Relaxed structures: Li2ReO3

One point defect at a time was put into Li2ReO3: Li-on-Re antisite; Li interstitial. The perfect cell has 48 atoms. Its lattice was held, and the atoms relaxed.

Li2ReO3 (R-3c), spin-polarized, relaxed in r2SCAN:
{"group": "R-3c", "cell": {"a": 4.986, "c": 14.827}, "sites": [["Li", "12c", 0, 0, 0.1759], ["O", "18e", 0, 0.3466, 0.75], ["Re", "6b", 0, 0, 0]]}

Li2ReO3 (R-3c), spin-polarized, relaxed in PBEsol (doubtful):
{"group": "R-3c", "cell": {"a": 4.9, "c": 14.86}, "sites": [["Li", "12c", 0, 0, 0.1749], ["O", "18e", 0, 0.3561, 0.75], ["Re", "6b", 0, 0, 0]]}

A neutral Li-on-Re antisite in Li2ReO3 (R-3c), 48-atom cell, spin-polarized, relaxed in r2SCAN:
{"group": "R-3", "cell": {"a": 9.971, "c": 14.827}, "sites": [["Li", "3a", 0, 0, 0], ["Li", "6c", 0, 0, 0.1643], ["Li", "6c", 0, 0, 0.3208], ["Li", "18f", 0.0017, 0.5015, 0.175], ["Li", "18f", 0.0112, 0.5075, 0.6766], ["O", "18f", 0.0007, 0.1763, 0.2506], ["O", "18f", 0.0023, 0.3257, 0.7491], ["O", "18f", 0.0068, 0.8395, 0.4172], ["O", "18f", 0.0161, 0.179, 0.9088], ["Re", "3b", 0, 0, 0.5], ["Re", "9d", 0, 0.5, 0.5], ["Re", "9e", 0, 0.5, 0]]}

A neutral Li-on-Re antisite in Li2ReO3 (R-3c), 48-atom cell, spin-polarized, relaxed in PBEsol (doubtful):
{"group": "R-3", "cell": {"a": 9.8, "c": 14.86}, "sites": [["Li", "3a", 0, 0, 0], ["Li", "6c", 0, 0, 0.1593], ["Li", "6c", 0, 0, 0.3197], ["Li", "18f", 0.0009, 0.4981, 0.1758], ["Li", "18f", 0.0196, 0.5089, 0.6751], ["O", "18f", 0.0001, 0.1792, 0.2487], ["O", "18f", 0.0025, 0.3244, 0.7495], ["O", "18f", 0.0101, 0.1752, 0.9106], ["O", "18f", 0.015, 0.8479, 0.4169], ["Re", "3b", 0, 0, 0.5], ["Re", "9d", 0, 0.5, 0.5], ["Re", "9e", 0, 0.5, 0]]}

A neutral Li interstitial in Li2ReO3 (R-3c), 48-atom cell, spin-polarized, relaxed in r2SCAN (doubtful):
49
Lattice="4.9856 2.8785 -4.9423 4.9856 -2.8785 4.9423 0 -5.7569 -4.9423" pbc="T T T"
Li 4.984 -2.903 -9.757
Li 7.568 -4.36 -7.232
Re 5.162 -2.915 -7.156
Li 4.969 0.007 -7.238
Li 3.065 -2.728 -6.432
O 4.096 -4.204 -5.917
O 6.672 -3.003 -5.869
O 4.279 -1.471 -5.911
Li 5.02 -5.773 -4.755
Li 7.506 -1.44 -4.751
Li 2.416 -1.333 -4.701
Re 2.504 -4.362 -4.614
Re 7.515 -4.326 -4.626
Re 5.003 -0.025 -4.648
Li 5.003 -2.894 -4.489
O 3.377 -5.733 -3.409
O 0.939 -4.416 -3.4
O 5.853 -4.37 -3.393
O 3.274 -2.902 -3.403
O 8.256 -2.853 -3.398
O 5.86 -1.397 -3.407
O 3.363 -0.097 -3.417
O 5.74 1.399 -3.442
O 8.397 -5.674 -3.34
Li 2.385 1.14 -2.359
Li 4.933 -2.841 -2.288
Re 4.979 -5.763 -2.153
Li 7.227 -3.912 -2.168
Re 2.495 -1.485 -2.16
Re 7.484 -1.393 -2.161
Li 2.568 -4.289 -2.015
Li 4.963 -0.035 -2.038
O 4.146 -7.165 -0.921
O 4.216 -4.311 -0.928
O 1.639 -2.863 -0.934
O 6.617 -2.77 -0.897
O 4.127 -1.495 -0.928
O 9.112 -1.495 -0.926
O 1.73 -0.034 -0.928
O 6.715 0.02 -0.923
O 6.515 -5.801 -0.81
Re 4.982 -2.87 0.315
Li 4.979 -5.72 0.445
Li 2.519 -1.46 0.423
Li 7.508 -1.417 0.427
O 3.354 -2.919 1.536
O 5.839 -4.265 1.56
O 5.765 -1.44 1.554
Li 4.99 -2.914 2.901

A neutral Li interstitial in Li2ReO3 (R-3c), 48-atom cell, spin-polarized, relaxed in PBEsol (doubtful):
49
Lattice="4.8999 2.8289 -4.9533 4.8999 -2.8289 4.9533 0 -5.6579 -4.9533" pbc="T T T"
Li 4.887 -2.849 -9.746
Li 7.412 -4.269 -7.236
Re 5.083 -2.862 -7.167
Li 4.877 -0.017 -7.243
Li 3.018 -2.721 -6.425
O 4.056 -4.165 -5.925
O 6.555 -2.938 -5.859
O 4.172 -1.44 -5.923
Li 4.926 -5.651 -4.768
Li 7.367 -1.426 -4.758
Li 2.404 -1.317 -4.724
Re 4.93 -0.012 -4.66
Re 2.453 -4.296 -4.629
Re 7.38 -4.25 -4.625
Li 4.914 -2.848 -4.524
O 5.657 1.389 -3.465
O 3.334 -5.591 -3.409
O 0.898 -4.316 -3.418
O 5.771 -4.326 -3.391
O 3.182 -2.859 -3.417
O 8.084 -2.798 -3.409
O 5.772 -1.339 -3.412
O 3.329 -0.123 -3.43
O 8.235 -5.607 -3.332
Li 2.369 1.136 -2.382
Li 4.863 -2.8 -2.296
Re 4.881 -5.669 -2.155
Li 7.146 -3.866 -2.154
Re 2.453 -1.456 -2.177
Re 7.356 -1.365 -2.165
Li 4.884 -0.015 -2.051
Li 2.51 -4.221 -2.034
O 4.047 -7.019 -0.919
O 4.184 -4.233 -0.93
O 1.596 -2.78 -0.946
O 6.479 -2.694 -0.908
O 4.037 -1.496 -0.934
O 8.938 -1.506 -0.93
O 1.733 -0.032 -0.938
O 6.639 0.021 -0.912
O 6.378 -5.73 -0.812
Re 4.889 -2.822 0.314
Li 4.893 -5.634 0.45
Li 2.47 -1.43 0.413
Li 7.381 -1.381 0.421
O 3.318 -2.898 1.541
O 5.761 -4.149 1.556
O 5.63 -1.418 1.558
Li 4.904 -2.856 2.908
